Relaxed structures: In2Al3NP4

Hydrostatic pressure was applied to In2Al3NP4. The atoms and the lattice relaxed at each pressure.

In2Al3NP4 (R3m), unstable to distortion according to a learned potential, relaxed in r2SCAN (VASP):
{"group": "R3m", "cell": {"a": 3.848, "c": 47.524}, "sites": [["Al", "3a", 0, 0, 0.0075], ["Al", "3a", 0, 0, 0.3905], ["Al", "3a", 0, 0, 0.6068], ["In", "3a", 0, 0, 0.2033], ["In", "3a", 0, 0, 0.7948], ["N", "3a", 0, 0, 0.047], ["P", "3a", 0, 0, 0.2567], ["P", "3a", 0, 0, 0.4394], ["P", "3a", 0, 0, 0.6564], ["P", "3a", 0, 0, 0.8477]]}

In2Al3NP4 (R3m), unstable to distortion according to a learned potential, relaxed in LDA (CP2K):
{"group": "R3m", "cell": {"a": 3.812, "c": 47.164}, "sites": [["Al", "3a", 0, 0, 0.0075], ["Al", "3a", 0, 0, 0.3902], ["Al", "3a", 0, 0, 0.6067], ["In", "3a", 0, 0, 0.2035], ["In", "3a", 0, 0, 0.7949], ["N", "3a", 0, 0, 0.0471], ["P", "3a", 0, 0, 0.2566], ["P", "3a", 0, 0, 0.4394], ["P", "3a", 0, 0, 0.6564], ["P", "3a", 0, 0, 0.8477]]}

In2Al3NP4 (R3m), at 2 GPa, relaxed in PBEsol (VASP):
{"group": "R3m", "cell": {"a": 3.805, "c": 47.21}, "sites": [["Al", "3a", 0, 0, 0.0077], ["Al", "3a", 0, 0, 0.3901], ["Al", "3a", 0, 0, 0.6068], ["In", "3a", 0, 0, 0.2035], ["In", "3a", 0, 0, 0.7949], ["N", "3a", 0, 0, 0.0474], ["P", "3a", 0, 0, 0.2565], ["P", "3a", 0, 0, 0.4392], ["P", "3a", 0, 0, 0.6564], ["P", "3a", 0, 0, 0.8475]]}

In2Al3NP4 (R3m), at 2 GPa, relaxed in LDA (CP2K):
{"group": "R3m", "cell": {"a": 3.78, "c": 46.906}, "sites": [["Al", "3a", 0, 0, 0.3932], ["Al", "3a", 0, 0, 0.6099], ["Al", "3a", 0, 0, 0.9925], ["In", "3a", 0, 0, 0.205], ["In", "3a", 0, 0, 0.7964], ["N", "3a", 0, 0, 0.9528], ["P", "3a", 0, 0, 0.1524], ["P", "3a", 0, 0, 0.3436], ["P", "3a", 0, 0, 0.5608], ["P", "3a", 0, 0, 0.7433]]}

In2Al3NP4 (R3m), at 4 GPa, relaxed in PBEsol (VASP):
{"group": "R3m", "cell": {"a": 3.774, "c": 46.975}, "sites": [["Al", "3a", 0, 0, 0.3932], ["Al", "3a", 0, 0, 0.61], ["Al", "3a", 0, 0, 0.9923], ["In", "3a", 0, 0, 0.205], ["In", "3a", 0, 0, 0.7964], ["N", "3a", 0, 0, 0.9525], ["P", "3a", 0, 0, 0.1526], ["P", "3a", 0, 0, 0.3436], ["P", "3a", 0, 0, 0.5609], ["P", "3a", 0, 0, 0.7435]]}

In2Al3NP4 (R3m), at 4 GPa, relaxed in LDA (CP2K):
{"group": "R3m", "cell": {"a": 3.751, "c": 46.675}, "sites": [["Al", "3a", 0, 0, 0.3932], ["Al", "3a", 0, 0, 0.61], ["Al", "3a", 0, 0, 0.9924], ["In", "3a", 0, 0, 0.205], ["In", "3a", 0, 0, 0.7963], ["N", "3a", 0, 0, 0.9527], ["P", "3a", 0, 0, 0.1525], ["P", "3a", 0, 0, 0.3436], ["P", "3a", 0, 0, 0.561], ["P", "3a", 0, 0, 0.7433]]}

In2Al3NP4 (R3m), at 6 GPa, relaxed in PBEsol (VASP):
{"group": "R3m", "cell": {"a": 3.746, "c": 46.766}, "sites": [["Al", "3a", 0, 0, 0.0078], ["Al", "3a", 0, 0, 0.39], ["Al", "3a", 0, 0, 0.6069], ["In", "3a", 0, 0, 0.2037], ["In", "3a", 0, 0, 0.795], ["N", "3a", 0, 0, 0.0476], ["P", "3a", 0, 0, 0.2564], ["P", "3a", 0, 0, 0.4389], ["P", "3a", 0, 0, 0.6564], ["P", "3a", 0, 0, 0.8474]]}

In2Al3NP4 (R3m), at 6 GPa, relaxed in r2SCAN (VASP):
{"group": "R3m", "cell": {"a": 3.76, "c": 46.819}, "sites": [["Al", "3a", 0, 0, 0.3931], ["Al", "3a", 0, 0, 0.6098], ["Al", "3a", 0, 0, 0.9925], ["In", "3a", 0, 0, 0.205], ["In", "3a", 0, 0, 0.7963], ["N", "3a", 0, 0, 0.9527], ["P", "3a", 0, 0, 0.1525], ["P", "3a", 0, 0, 0.3437], ["P", "3a", 0, 0, 0.5611], ["P", "3a", 0, 0, 0.7433]]}

In2Al3NP4 (R3m), at 6 GPa, relaxed in LDA (CP2K):
{"group": "R3m", "cell": {"a": 3.724, "c": 46.467}, "sites": [["Al", "3a", 0, 0, 0.0076], ["Al", "3a", 0, 0, 0.3899], ["Al", "3a", 0, 0, 0.6069], ["In", "3a", 0, 0, 0.2038], ["In", "3a", 0, 0, 0.7951], ["N", "3a", 0, 0, 0.0474], ["P", "3a", 0, 0, 0.2567], ["P", "3a", 0, 0, 0.4388], ["P", "3a", 0, 0, 0.6563], ["P", "3a", 0, 0, 0.8474]]}
